Relaxed structures: Ti5NbN6

In Ti5NbN6, one Nb atom in 4 was replaced by Zr or Hf. All runs used one cell of 48 atoms, in which the atoms and the lattice relaxed.

Zr substituting for Nb in Ti5NbN6 (P-3m1), 1 in 4, relaxed in r2SCAN (VASP):
{"group": "P-3m1", "cell": {"a": 6.035, "c": 14.891}, "sites": [["N", "2c", 0, 0, 0.2459], ["N", "2d", "1/3", "2/3", 0.0816], ["N", "2d", "1/3", "2/3", 0.5916], ["N", "6i", 0.0001, 0.5001, 0.2456], ["N", "6i", 0.1664, 0.3329, 0.9183], ["N", "6i", 0.1674, 0.3347, 0.4071], ["Nb", "3f", 0, 0.5, 0.5], ["Ti", "1a", 0, 0, 0], ["Ti", "2d", "1/3", "2/3", 0.3306], ["Ti", "2d", "1/3", "2/3", 0.8373], ["Ti", "3e", 0, 0.5, 0], ["Ti", "6i", 0.1669, 0.3338, 0.1639], ["Ti", "6i", 0.1679, 0.3359, 0.673], ["Zr", "1b", 0, 0, 0.5]]}

Zr substituting for Nb in Ti5NbN6 (P-3m1), 1 in 4, relaxed in PBEsol (VASP):
{"group": "P-3m1", "cell": {"a": 5.99, "c": 14.764}, "sites": [["N", "2c", 0, 0, 0.246], ["N", "2d", "1/3", "2/3", 0.0817], ["N", "2d", "1/3", "2/3", 0.591], ["N", "6i", 0, 0.5, 0.7544], ["N", "6i", 0.1665, 0.333, 0.9183], ["N", "6i", 0.168, 0.3359, 0.4076], ["Nb", "3f", 0, 0.5, 0.5], ["Ti", "1a", 0, 0, 0], ["Ti", "2d", "1/3", "2/3", 0.3296], ["Ti", "2d", "1/3", "2/3", 0.837], ["Ti", "3e", 0, 0.5, 0], ["Ti", "6i", 0.1668, 0.3336, 0.1639], ["Ti", "6i", 0.1678, 0.3355, 0.6729], ["Zr", "1b", 0, 0, 0.5]]}

Hf substituting for Nb in Ti5NbN6 (P-3m1), 1 in 4, relaxed in r2SCAN (VASP):
{"group": "P-3m1", "cell": {"a": 6.035, "c": 14.864}, "sites": [["Hf", "1b", 0, 0, 0.5], ["N", "2c", 0, 0, 0.2461], ["N", "2d", "1/3", "2/3", 0.0817], ["N", "2d", "1/3", "2/3", 0.5915], ["N", "6i", 0.0005, 0.5003, 0.2461], ["N", "6i", 0.1651, 0.3302, 0.4087], ["N", "6i", 0.1664, 0.3328, 0.9181], ["Nb", "3f", 0, 0.5, 0.5], ["Ti", "1a", 0, 0, 0], ["Ti", "2d", "1/3", "2/3", 0.3322], ["Ti", "2d", "1/3", "2/3", 0.8372], ["Ti", "3e", 0, 0.5, 0], ["Ti", "6i", 0.1671, 0.3341, 0.1643], ["Ti", "6i", 0.168, 0.3361, 0.6729]]}

Hf substituting for Nb in Ti5NbN6 (P-3m1), 1 in 4, relaxed in PBEsol (VASP):
{"group": "P-3m1", "cell": {"a": 5.99, "c": 14.744}, "sites": [["Hf", "1b", 0, 0, 0.5], ["N", "2c", 0, 0, 0.2462], ["N", "2d", "1/3", "2/3", 0.0818], ["N", "2d", "1/3", "2/3", 0.5909], ["N", "6i", 0.0004, 0.5002, 0.246], ["N", "6i", 0.166, 0.332, 0.4089], ["N", "6i", 0.1665, 0.3329, 0.9181], ["Nb", "3f", 0, 0.5, 0.5], ["Ti", "1a", 0, 0, 0], ["Ti", "2d", "1/3", "2/3", 0.3311], ["Ti", "2d", "1/3", "2/3", 0.837], ["Ti", "3e", 0, 0.5, 0], ["Ti", "6i", 0.1669, 0.3339, 0.1642], ["Ti", "6i", 0.1679, 0.3358, 0.6729]]}
